Orthorhombic Cs2HgBr from first principles

The starting structure is a calculated one from the Alexandria database (agm005754271).

How was it computed?
Structure relaxed by r2SCAN in our DFT code. Also run on that structure: the hybrid HSE06 (our DFT code). Relaxed separately: PBEsol (our DFT code) and the machine-learned potential PET-MAD-S 1.6.

Computing times, on virtual CPUs of a shared AMD EPYC server
Method | k-points | One run
r2SCAN (our DFT code) | 8×8×8 | 1.8 min on 2 CPUs
r2SCAN (VASP) | 8×8×8 | not given
PBEsol (our DFT code) | 8×8×8 | 1.8 min on 1 CPU
r2SCAN+SOC (our DFT code) | 8×8×8 | 80 s on 8 CPUs
OFR2 (VASP) | 8×8×8 | not given
HSE06 (our DFT code) | 8×8×8 | 85 s on 16 CPUs
HSE12s (our DFT code) | 8×8×8 | 71 s on 16 CPUs
PET-MAD-S 1.6 | n/a | under 1 s on 1 CPU
One run is the wall time to compute the 8-atom cell from scratch, at fixed geometry with those k-points, plus any analysis of its bands, orbitals and charges, which differs between methods.

The formation energy's elemental references include the Br2 molecule. HSE06 tends to make a metal's bands too wide and its moments too large, so a GGA is often nearer to measurement. The density of states is a broadened average over interpolated bands, and can be 20% or more from the value at the Fermi level itself.

Where are the atoms?
The crystal is orthorhombic, Cmcm (No. 63), with a = 5.215 Å, b = 29.855 Å, c = 5.230 Å. Its sites are Br 4c (0, 0.1920, 3/4); Cs 4c (0, 0.0694, 3/4), 4c (0, 0.6870, 1/4); Hg 4c (0, 0.5261, 1/4).

What does the calculation predict?
Property | Method and value
Formation energy (eV/atom) | r2SCAN gives −1.157, PBEsol gives −1.034, PET-MAD-S 1.6 gives −1.161
Volume per atom (Å³) | r2SCAN gives 50.89, PBEsol gives 48.51, PET-MAD-S 1.6 gives 50.82
Bulk modulus (GPa) | PBEsol gives 8, PET-MAD-S 1.6 gives 8
Density of states at E_F (states/eV per atom) | r2SCAN gives 0.50, HSE06 gives 0.43, PBEsol gives 0.48
Shear modulus (GPa) | PBEsol gives 4, PET-MAD-S 1.6 gives 5
Debye temperature from elasticity (K) | PBEsol gives 81, PET-MAD-S 1.6 gives 94
Highest phonon at Γ (cm⁻¹) | PBEsol gives 79, PET-MAD-S 1.6 gives 86

It has no band gap in r2SCAN. It has none in HSE06 or HSE12s either.

What is known of its stability?
At 0 K, PBEsol finds no imaginary vibration at the zone centre.